Relaxed structures: K2PtBr4

Biaxial strain was applied to K2PtBr4 in the (001) plane. Positive strain is tensile. Indices refer to the conventional cell of the ordered crystal (P4/mmm). The atoms and the rest of the lattice relaxed, so that the only stress is the imposed one.

K2PtBr4 (P4/mmm), relaxed in PBE (VASP):
{"group": "P4/mmm", "cell": {"a": 7.499, "c": 4.481}, "sites": [["Br", "4j", 0.2325, 0.2325, 0], ["K", "2e", 0, 0.5, 0.5], ["Pt", "1a", 0, 0, 0]]}

K2PtBr4 (P4/mmm), +0.8% biaxial strain in the (001) plane, relaxed in PBE (VASP):
{"group": "P4/mmm", "cell": {"a": 7.559, "c": 4.462}, "sites": [["Br", "4j", 0.2308, 0.2308, 0], ["K", "2e", 0, 0.5, 0.5], ["Pt", "1a", 0, 0, 0]]}

K2PtBr4 (P4/mmm), +1.6% biaxial strain in the (001) plane, relaxed in PBE (VASP):
{"group": "P4/mmm", "cell": {"a": 7.619, "c": 4.443}, "sites": [["Br", "4j", 0.2291, 0.2291, 0], ["K", "2e", 0, 0.5, 0.5], ["Pt", "1a", 0, 0, 0]]}

K2PtBr4 (P4/mmm), +2.4% biaxial strain in the (001) plane, relaxed in PBE (VASP):
{"group": "P4/mmm", "cell": {"a": 7.679, "c": 4.426}, "sites": [["Br", "4j", 0.2274, 0.2274, 0], ["K", "2e", 0, 0.5, 0.5], ["Pt", "1a", 0, 0, 0]]}

K2PtBr4 (P4/mmm), +2.4% biaxial strain in the (001) plane, relaxed in PBEsol (GPAW):
{"group": "P4/mmm", "cell": {"a": 7.49, "c": 4.261}, "sites": [["Br", "4j", 0.2305, 0.2305, 0], ["K", "2e", 0, 0.5, 0.5], ["Pt", "1a", 0, 0, 0]]}

K2PtBr4 (P4/mmm), +2.4% biaxial strain in the (001) plane, relaxed in r2SCAN (VASP):
{"group": "P4/mmm", "cell": {"a": 7.585, "c": 4.274}, "sites": [["Br", "4j", 0.2292, 0.2292, 0], ["K", "2e", 0, 0.5, 0.5], ["Pt", "1a", 0, 0, 0]]}

K2PtBr4 (P4/mmm), +2.4% biaxial strain in the (001) plane, other dimensions held, relaxed in PBE (VASP):
{"group": "P4/mmm", "cell": {"a": 7.679, "c": 4.481}, "sites": [["Br", "4j", 0.2274, 0.2274, 0], ["K", "2e", 0, 0.5, 0.5], ["Pt", "1a", 0, 0, 0]]}
